Relaxed structures: Y4Rh3Pt

In Y4Rh3Pt, every Rh atom was replaced by Co, Ni or Pd. Each began in the structure of Y4Rh3Pt, and the atoms and the lattice relaxed within its symmetry.

Y4Rh3Pt (P4/mmm), relaxed in PBEsol (Quantum ESPRESSO):
{"group": "P4/mmm", "cell": {"a": 4.796, "c": 6.827}, "sites": [["Pt", "1d", 0.5, 0.5, 0.5], ["Rh", "1a", 0, 0, 0], ["Rh", "1b", 0, 0, 0.5], ["Rh", "1c", 0.5, 0.5, 0], ["Y", "4i", 0, 0.5, 0.2481]]}

Y4Co3Pt (P4/mmm), spin-polarized, relaxed in r2SCAN (VASP) (doubtful):
{"group": "P4/mmm", "cell": {"a": 4.832, "c": 6.847}, "sites": [["Co", "1a", 0, 0, 0], ["Co", "1b", 0, 0, 0.5], ["Co", "1c", 0.5, 0.5, 0], ["Pt", "1d", 0.5, 0.5, 0.5], ["Y", "4i", 0, 0.5, 0.2458]]}

Y4Ni3Pt (P4/mmm), relaxed in r2SCAN (VASP):
{"group": "P4/mmm", "cell": {"a": 4.801, "c": 6.836}, "sites": [["Ni", "1a", 0, 0, 0], ["Ni", "1b", 0, 0, 0.5], ["Ni", "1c", 0.5, 0.5, 0], ["Pt", "1d", 0.5, 0.5, 0.5], ["Y", "4i", 0, 0.5, 0.2468]]}

Y4Pd3Pt (P4/mmm), relaxed in r2SCAN (VASP):
{"group": "P4/mmm", "cell": {"a": 4.93, "c": 7.024}, "sites": [["Pd", "1a", 0, 0, 0], ["Pd", "1b", 0, 0, 0.5], ["Pd", "1c", 0.5, 0.5, 0], ["Pt", "1d", 0.5, 0.5, 0.5], ["Y", "4i", 0, 0.5, 0.2519]]}

Y4Ni3Pt (P4/mmm), held on the lattice of Y4Rh3Pt, relaxed in PBEsol (Quantum ESPRESSO):
{"group": "P4/mmm", "cell": {"a": 4.796, "c": 6.827}, "sites": [["Ni", "1a", 0, 0, 0], ["Ni", "1b", 0, 0, 0.5], ["Ni", "1c", 0.5, 0.5, 0], ["Pt", "1d", 0.5, 0.5, 0.5], ["Y", "4i", 0, 0.5, 0.2471]]}

Y4Ni3Pt (P4/mmm), held on the lattice of Y4Rh3Pt, relaxed in r2SCAN (VASP):
{"group": "P4/mmm", "cell": {"a": 4.844, "c": 6.902}, "sites": [["Ni", "1a", 0, 0, 0], ["Ni", "1b", 0, 0, 0.5], ["Ni", "1c", 0.5, 0.5, 0], ["Pt", "1d", 0.5, 0.5, 0.5], ["Y", "4i", 0, 0.5, 0.2473]]}
